Relaxed structures: Sn2BiTaO6

In Sn2BiTaO6, every Sn atom was replaced by Ca, Sr or Ba. Each began in the structure of Sn2BiTaO6, and the atoms and the lattice relaxed within its symmetry.

Ca2BiTaO6 (Pmm2), unstable to distortion according to a learned potential, relaxed in rev-vdW-DF2 (VASP):
{"group": "Pmm2", "cell": {"a": 3.896, "b": 7.789, "c": 5.433}, "sites": [["Bi", "1d", 0.5, 0.5, 0.3603], ["Ca", "2g", 0, 0.2761, 0.7996], ["O", "1a", 0, 0, 0.5177], ["O", "1b", 0, 0.5, 0.549], ["O", "1c", 0.5, 0, 0.0853], ["O", "1d", 0.5, 0.5, 0.9528], ["O", "2h", 0.5, 0.2274, 0.5655], ["Ta", "1c", 0.5, 0, 0.4242]]}
